Relaxed structures: SrCaRu2O6

A uniaxial stress strained SrCaRu2O6 along [001]. Positive strain is tensile. Indices refer to the conventional cell of the ordered crystal (Amm2). The atoms and the rest of the lattice relaxed, so that the only stress is the imposed one.

SrCaRu2O6 (Amm2), -0.8% uniaxial strain along [001], spin-polarized, relaxed in PBEsol (VASP):
{"group": "Amm2", "cell": {"a": 7.328, "b": 3.185, "c": 9.736}, "sites": [["Ca", "2b", 0.5, 0, 0.2526], ["O", "2a", 0, 0, 0.0574], ["O", "2b", 0.5, 0, 0.93], ["O", "4c", 0.2087, 0, 0.3782], ["O", "4c", 0.307, 0, 0.6235], ["Ru", "4c", 0.2544, 0, 0.0021], ["Sr", "2a", 0, 0, 0.7523]]}

SrCaRu2O6 (Amm2), +0.8% uniaxial strain along [001], spin-polarized, relaxed in PBEsol (VASP):
{"group": "Amm2", "cell": {"a": 7.288, "b": 3.177, "c": 9.893}, "sites": [["Ca", "2b", 0.5, 0, 0.2527], ["O", "2a", 0, 0, 0.0584], ["O", "2b", 0.5, 0, 0.9287], ["O", "4c", 0.2082, 0, 0.3791], ["O", "4c", 0.3075, 0, 0.6226], ["Ru", "4c", 0.2543, 0, 0.0022], ["Sr", "2a", 0, 0, 0.7524]]}

SrCaRu2O6 (Amm2), +1.6% uniaxial strain along [001], spin-polarized, relaxed in PBEsol (VASP):
{"group": "Amm2", "cell": {"a": 7.269, "b": 3.172, "c": 9.972}, "sites": [["Ca", "2b", 0.5, 0, 0.2527], ["O", "2a", 0, 0, 0.0588], ["O", "2b", 0.5, 0, 0.9281], ["O", "4c", 0.2079, 0, 0.3795], ["O", "4c", 0.3077, 0, 0.6222], ["Ru", "4c", 0.2542, 0, 0.0023], ["Sr", "2a", 0, 0, 0.7525]]}

SrCaRu2O6 (Amm2), +1.6% uniaxial strain along [001], other dimensions held, spin-polarized, relaxed in PBEsol (VASP):
{"group": "Amm2", "cell": {"a": 7.308, "b": 3.181, "c": 9.972}, "sites": [["Ca", "2b", 0.5, 0, 0.2531], ["O", "2a", 0, 0, 0.0584], ["O", "2b", 0.5, 0, 0.9288], ["O", "4c", 0.2082, 0, 0.3796], ["O", "4c", 0.3072, 0, 0.6219], ["Ru", "4c", 0.2541, 0, 0.0022], ["Sr", "2a", 0, 0, 0.7523]]}
